Relaxed structures: Cs4Na2PAs

In Cs4Na2PAs, every Na atom was replaced by Rb, Ag or Hg. Each began in the structure of Cs4Na2PAs, and the atoms and the lattice relaxed within its symmetry.

Cs4Rb2PAs (P-6m2), relaxed in PBEsol:
{"group": "P-6m2", "cell": {"a": 5.978, "c": 11.098}, "sites": [["As", "1e", "2/3", "1/3", 0], ["Cs", "2g", 0, 0, 0.1702], ["Cs", "2i", "2/3", "1/3", 0.3337], ["P", "1b", 0, 0, 0.5], ["Rb", "1c", "1/3", "2/3", 0], ["Rb", "1d", "1/3", "2/3", 0.5]]}

Cs4Rb2PAs (P-6m2), relaxed in r2SCAN+SOC:
{"group": "P-6m2", "cell": {"a": 6.073, "c": 11.325}, "sites": [["As", "1e", "2/3", "1/3", 0], ["Cs", "2g", 0, 0, 0.1696], ["Cs", "2i", "2/3", "1/3", 0.3342], ["P", "1b", 0, 0, 0.5], ["Rb", "1c", "1/3", "2/3", 0], ["Rb", "1d", "1/3", "2/3", 0.5]]}

Cs4Hg2PAs (P-6m2), unstable to distortion according to a learned potential, relaxed in PBEsol:
{"group": "P-6m2", "cell": {"a": 5.288, "c": 12.5}, "sites": [["As", "1e", "2/3", "1/3", 0], ["Cs", "2g", 0, 0, 0.1568], ["Cs", "2i", "2/3", "1/3", 0.349], ["Hg", "1c", "1/3", "2/3", 0], ["Hg", "1d", "1/3", "2/3", 0.5], ["P", "1b", 0, 0, 0.5]]}

Cs4Hg2PAs (P-6m2), unstable to distortion according to a learned potential, relaxed in r2SCAN+SOC:
{"group": "P-6m2", "cell": {"a": 5.429, "c": 12.363}, "sites": [["As", "1e", "2/3", "1/3", 0], ["Cs", "2g", 0, 0, 0.1589], ["Cs", "2i", "2/3", "1/3", 0.3465], ["Hg", "1c", "1/3", "2/3", 0], ["Hg", "1d", "1/3", "2/3", 0.5], ["P", "1b", 0, 0, 0.5]]}

Cs4Ag2PAs (P-6m2), held on the lattice of Cs4Na2PAs, relaxed in r2SCAN:
{"group": "P-6m2", "cell": {"a": 5.36, "c": 12.83}, "sites": [["Ag", "1c", "1/3", "2/3", 0], ["Ag", "1d", "1/3", "2/3", 0.5], ["As", "1e", "2/3", "1/3", 0], ["Cs", "2g", 0, 0, 0.1551], ["Cs", "2i", "2/3", "1/3", 0.3494], ["P", "1b", 0, 0, 0.5]]}

Cs4Ag2PAs (P-6m2), held on the lattice of Cs4Na2PAs, relaxed in PBEsol:
{"group": "P-6m2", "cell": {"a": 5.311, "c": 12.417}, "sites": [["Ag", "1c", "1/3", "2/3", 0], ["Ag", "1d", "1/3", "2/3", 0.5], ["As", "1e", "2/3", "1/3", 0], ["Cs", "2g", 0, 0, 0.1562], ["Cs", "2i", "2/3", "1/3", 0.3485], ["P", "1b", 0, 0, 0.5]]}

Cs4Ag2PAs (P-6m2), held on the lattice of Cs4Na2PAs, relaxed in r2SCAN+SOC:
{"group": "P-6m2", "cell": {"a": 5.359, "c": 12.828}, "sites": [["Ag", "1c", "1/3", "2/3", 0], ["Ag", "1d", "1/3", "2/3", 0.5], ["As", "1e", "2/3", "1/3", 0], ["Cs", "2g", 0, 0, 0.1551], ["Cs", "2i", "2/3", "1/3", 0.3494], ["P", "1b", 0, 0, 0.5]]}
